Relaxed structures: InGa3SbAs3

Hydrostatic pressure was applied to InGa3SbAs3. The atoms and the lattice relaxed at each pressure.

InGa3SbAs3 (Amm2), relaxed in r2SCAN+D3(BJ):
{"group": "Amm2", "cell": {"a": 4.142, "b": 8.3, "c": 11.748}, "sites": [["As", "2b", 0.5, 0, 0.3647], ["As", "4d", 0, 0.2409, 0.1296], ["Ga", "2a", 0, 0, 0.0096], ["Ga", "4e", 0.5, 0.2409, 0.2459], ["In", "2a", 0, 0, 0.4997], ["Sb", "2b", 0.5, 0, 0.8751]]}

InGa3SbAs3 (Amm2), at 0.5 GPa, relaxed in r2SCAN:
{"group": "Amm2", "cell": {"a": 4.152, "b": 8.32, "c": 11.775}, "sites": [["As", "2b", 0.5, 0, 0.3647], ["As", "4d", 0, 0.2408, 0.1296], ["Ga", "2a", 0, 0, 0.0095], ["Ga", "4e", 0.5, 0.2408, 0.2459], ["In", "2a", 0, 0, 0.4997], ["Sb", "2b", 0.5, 0, 0.8751]]}

InGa3SbAs3 (Amm2), at 0.5 GPa, relaxed in PBEsol:
{"group": "Amm2", "cell": {"a": 4.14, "b": 8.305, "c": 11.75}, "sites": [["As", "2b", 0.5, 0, 0.3648], ["As", "4d", 0, 0.2412, 0.1295], ["Ga", "2a", 0, 0, 0.0098], ["Ga", "4e", 0.5, 0.241, 0.2459], ["In", "2a", 0, 0, 0.4997], ["Sb", "2b", 0.5, 0, 0.8749]]}

InGa3SbAs3 (Amm2), at 0.5 GPa, relaxed in r2SCAN+D3(BJ):
{"group": "Amm2", "cell": {"a": 4.131, "b": 8.28, "c": 11.719}, "sites": [["As", "2b", 0.5, 0, 0.3647], ["As", "4d", 0, 0.2409, 0.1296], ["Ga", "2a", 0, 0, 0.0096], ["Ga", "4e", 0.5, 0.2409, 0.2459], ["In", "2a", 0, 0, 0.4997], ["Sb", "2b", 0.5, 0, 0.875]]}

InGa3SbAs3 (Amm2), at 1 GPa, relaxed in r2SCAN:
{"group": "Amm2", "cell": {"a": 4.141, "b": 8.3, "c": 11.746}, "sites": [["As", "2b", 0.5, 0, 0.3647], ["As", "4d", 0, 0.2408, 0.1296], ["Ga", "2a", 0, 0, 0.0096], ["Ga", "4e", 0.5, 0.2409, 0.2459], ["In", "2a", 0, 0, 0.4997], ["Sb", "2b", 0.5, 0, 0.8751]]}

InGa3SbAs3 (Amm2), at 1 GPa, relaxed in PBEsol:
{"group": "Amm2", "cell": {"a": 4.128, "b": 8.283, "c": 11.719}, "sites": [["As", "2b", 0.5, 0, 0.3647], ["As", "4d", 0, 0.2412, 0.1295], ["Ga", "2a", 0, 0, 0.0098], ["Ga", "4e", 0.5, 0.2411, 0.2459], ["In", "2a", 0, 0, 0.4998], ["Sb", "2b", 0.5, 0, 0.8749]]}

InGa3SbAs3 (Amm2), at 1 GPa, relaxed in r2SCAN+D3(BJ):
{"group": "Amm2", "cell": {"a": 4.121, "b": 8.26, "c": 11.691}, "sites": [["As", "2b", 0.5, 0, 0.3647], ["As", "4d", 0, 0.2409, 0.1296], ["Ga", "2a", 0, 0, 0.0096], ["Ga", "4e", 0.5, 0.241, 0.2458], ["In", "2a", 0, 0, 0.4998], ["Sb", "2b", 0.5, 0, 0.875]]}

InGa3SbAs3 (Amm2), at 2 GPa, relaxed in r2SCAN:
{"group": "Amm2", "cell": {"a": 4.121, "b": 8.26, "c": 11.69}, "sites": [["As", "2b", 0.5, 0, 0.3646], ["As", "4d", 0, 0.2409, 0.1297], ["Ga", "2a", 0, 0, 0.0096], ["Ga", "4e", 0.5, 0.241, 0.2458], ["In", "2a", 0, 0, 0.4998], ["Sb", "2b", 0.5, 0, 0.875]]}

InGa3SbAs3 (Amm2), at 2 GPa, relaxed in PBEsol:
{"group": "Amm2", "cell": {"a": 4.11, "b": 8.239, "c": 11.653}, "sites": [["As", "2b", 0.5, 0, 0.3647], ["As", "4d", 0, 0.2413, 0.1296], ["Ga", "2a", 0, 0, 0.0097], ["Ga", "4e", 0.5, 0.2413, 0.2458], ["In", "2a", 0, 0, 0.4998], ["Sb", "2b", 0.5, 0, 0.875]]}

InGa3SbAs3 (Amm2), at 2 GPa, relaxed in r2SCAN+D3(BJ):
{"group": "Amm2", "cell": {"a": 4.101, "b": 8.223, "c": 11.637}, "sites": [["As", "2b", 0.5, 0, 0.3646], ["As", "4d", 0, 0.241, 0.1297], ["Ga", "2a", 0, 0, 0.0096], ["Ga", "4e", 0.5, 0.2411, 0.2458], ["In", "2a", 0, 0, 0.4998], ["Sb", "2b", 0.5, 0, 0.875]]}
